Relaxed structures: In2GaP2As

Films of In2GaP2As with (010) faces were cut to different thicknesses. Each has the bulk's composition, and bare surfaces. Indices refer to the conventional cell of the ordered crystal (Imm2). The in-plane lattice was held at the bulk's, and all atoms relaxed.

The (010) surface of In2GaP2As (Imm2), 6.1 Å film, relaxed in r2SCAN (VASP):
6
Lattice="4.1157 0 0 0 5.8379 0 0 0 17.1235" pbc="T T F"
P 2.058 4.264 6.391
In 0 5.625 6.839
As 0 1.797 8.562
Ga 2.058 3.236 8.562
In 0 5.625 10.284
P 2.058 4.264 10.733

The (010) surface of In2GaP2As (Imm2), 12.3 Å film, relaxed in r2SCAN (VASP):
12
Lattice="4.1157 0 0 0 5.8379 0 0 0 23.2593" pbc="T T F"
P 2.058 4.211 6.373
In 0 5.519 6.94
Ga 2.058 3.094 8.454
As 0 1.707 8.574
P 2.058 4.385 10.473
In 0 0.057 10.666
In 2.058 2.976 12.593
P 0 1.466 12.787
As 2.058 4.626 14.686
Ga 0 0.175 14.805
In 2.058 2.6 16.319
P 0 1.292 16.887

The (010) surface of In2GaP2As (Imm2), 18.4 Å film, relaxed in r2SCAN (VASP):
18
Lattice="4.1157 0 0 0 5.8379 0 0 0 29.3951" pbc="T T F"
P 2.058 4.18 6.364
In 0 5.49 6.922
Ga 2.058 3.067 8.449
As 0 1.679 8.553
P 2.058 4.349 10.474
In 0 0.022 10.634
In 2.058 2.952 12.616
P 0 1.45 12.743
Ga 0 0.123 14.698
As 2.058 4.58 14.698
P 0 1.45 16.652
In 2.058 2.952 16.78
In 0 0.022 18.761
P 2.058 4.349 18.921
As 0 1.679 20.842
Ga 2.058 3.067 20.946
In 0 5.49 22.473
P 2.058 4.18 23.032
